Relaxed structures: FeCo3Ni

In FeCo3Ni, every Fe atom was replaced by Mn or Ru. Each began in the structure of FeCo3Ni, and the atoms and the lattice relaxed within its symmetry.

RuCo3Ni (R3m), held on the lattice of FeCo3Ni, spin-polarized, relaxed in r2SCAN (VASP):
{"group": "R3m", "cell": {"a": 2.489, "c": 30.662}, "sites": [["Co", "3a", 0, 0, 0.3971], ["Co", "3a", 0, 0, 0.6012], ["Co", "3a", 0, 0, 0.9987], ["Ni", "3a", 0, 0, 0.203], ["Ru", "3a", 0, 0, 0.8001]]}

RuCo3Ni (R3m), held on the lattice of FeCo3Ni, spin-polarized, relaxed in PBEsol (VASP):
{"group": "R3m", "cell": {"a": 2.455, "c": 30.233}, "sites": [["Co", "3a", 0, 0, 0.0009], ["Co", "3a", 0, 0, 0.3983], ["Co", "3a", 0, 0, 0.6026], ["Ni", "3a", 0, 0, 0.7973], ["Ru", "3a", 0, 0, 0.2008]]}
